Computed properties of Hf2VNbC4 (P4/mmm)

This crystal was built from Hf2TaNbC4 (P4/mmm; itself made from TaC by substitution) by replacing Ta by V.

Method
We optimised the atoms and lattice with plane-wave PBEsol, keeping the symmetry. For comparison we relaxed it with the machine-learned potential PET-OMat-S and r2SCAN.

Computing times, on virtual CPUs of a shared Intel Xeon (Granite Rapids) server
Method | k-points | One run
PBEsol | 11×11×4 | 35 s on 1 CPU
r2SCAN | 11×11×4 | 28 s on 1 CPU
PET-OMat-S | n/a | under 1 s on 1 CPU
One run is the wall time to compute the 8-atom cell from scratch, at fixed geometry with those k-points, plus any analysis of its bands, orbitals and charges, which differs between methods.

The density of states is a broadened average over interpolated bands, and can be 20% or more from the value at the Fermi level itself. The formation energy's elemental references include diamond-cubic C.

Properties
Property | Method and value
Formation energy (eV/atom) | PBEsol gives −0.696, PET-OMat-S gives −0.675, r2SCAN gives −0.793
Volume per atom (Å³) | PBEsol gives 11.10, PET-OMat-S gives 11.43, r2SCAN gives 11.34
Bulk modulus (GPa) | PBEsol gives 275, PET-OMat-S gives 250, r2SCAN gives 269
Density of states at E_F (states/eV per atom) | PBEsol gives 0.40, r2SCAN gives 0.40

It has no band gap in PBEsol, and the states at the Fermi level are mainly V d and C p.

Stability
At 0 K, PBEsol finds an imaginary vibration in a supercell of 144 atoms, which may only come from too few k-points, though r2SCAN finds no imaginary vibration at the zone centre.

Structure
The crystal is tetragonal (P4/mmm). Its primitive cell in JSON:
{"lattice_angstrom": [[3.1657, 0.0, 0.0], [0.0, 3.1657, 0.0], [0.0, 0.0, 8.8574]], "species": ["C", "C", "C", "C", "Nb", "Hf", "Hf", "V"], "fractional": [[0.0, 0.0, 0.5], [0.5, 0.5, 0.7432], [0.0, 0.0, 0.0], [0.5, 0.5, 0.2568], [0.5, 0.5, 0.0], [0.0, 0.0, 0.2558], [0.0, 0.0, 0.7442], [0.5, 0.5, 0.5]]}